Relaxed structures: SiO2

One point defect at a time was put into SiO2: O vacancy; Si vacancy. The perfect cell has 24 atoms. Its lattice was held, and the atoms relaxed.

A neutral O vacancy in SiO2 (I-42d), 24-atom cell, relaxed in r2SCAN (VASP):
23
Lattice="4.9648 4.9648 0 -4.9648 4.9648 0 0 -4.9648 7.3241" pbc="T T T"
Si -0.038 0.272 0.206
O -0.434 3.578 0.821
O 0.12 6.206 0.916
O 4.531 3.869 1.01
Si -0.038 2.21 1.625
Si -0.007 7.52 1.862
O 1.382 2.498 2.362
O -3.565 2.887 2.584
O -1.141 1.954 2.793
O 3.873 2.281 3.026
Si 2.383 2.431 3.626
Si -2.412 2.48 3.638
O 2.008 1.162 4.543
O -2.957 1.32 4.612
O -1.984 3.724 4.578
O 2.27 3.724 4.578
Si 2.552 0.002 5.517
Si -2.581 0.051 5.529
O -1.092 0.201 6.13
O 3.824 0.528 6.362
O 1.4 -0.405 6.571
O -3.583 -0.015 6.793
Si -0.007 -0.073 7.294

A neutral O vacancy in SiO2 (I-42d), 24-atom cell, relaxed in PBEsol (VASP):
23
Lattice="5.0035 5.0035 0 -5.0035 5.0035 0 0 -5.0035 7.3525" pbc="T T T"
Si -0.035 0.275 0.208
O -0.422 3.604 0.823
O 0.095 6.254 0.919
O 4.582 3.901 1.015
Si -0.035 2.227 1.63
Si -0.01 7.578 1.868
O 1.395 2.502 2.37
O -3.593 2.889 2.588
O -1.148 1.982 2.803
O 3.903 2.319 3.041
Si 2.403 2.454 3.641
Si -2.433 2.498 3.651
O 2.036 1.177 4.564
O -2.967 1.325 4.627
O -2.02 3.753 4.595
O 2.271 3.753 4.595
Si -2.601 0.048 5.55
Si 2.571 0.004 5.54
O -1.101 0.183 6.15
O 3.856 0.52 6.388
O 1.41 -0.388 6.602
O -3.608 0 6.821
Si -0.01 -0.073 7.323

A neutral Si vacancy in SiO2 (I-42d), 24-atom cell, spin-polarized, relaxed in r2SCAN (VASP):
{"group": "I-4", "cell": {"a": 7.021, "c": 14.648}, "sites": [["O", "8g", 0.0604, 0.8029, 0.0644], ["O", "8g", 0.0731, 0.826, 0.563], ["O", "8g", 0.0768, 0.3278, 0.313], ["O", "8g", 0.0774, 0.3275, 0.8131], ["Si", "2b", 0, 0, 0.5], ["Si", "2c", 0, 0.5, 0.25], ["Si", "2d", 0, 0.5, 0.75], ["Si", "8g", 0.2477, 0.7505, 0.6245]]}

A neutral Si vacancy in SiO2 (I-42d), 24-atom cell, spin-polarized, relaxed in PBEsol (VASP):
{"group": "I-4", "cell": {"a": 7.076, "c": 14.705}, "sites": [["O", "8g", 0.0425, 0.8373, 0.0717], ["O", "8g", 0.0726, 0.3293, 0.8147], ["O", "8g", 0.0913, 0.3362, 0.3126], ["O", "8g", 0.0987, 0.8316, 0.5589], ["Si", "2b", 0, 0, 0.5], ["Si", "2c", 0, 0.5, 0.25], ["Si", "2d", 0, 0.5, 0.75], ["Si", "8g", 0.2375, 0.2388, 0.8773]]}
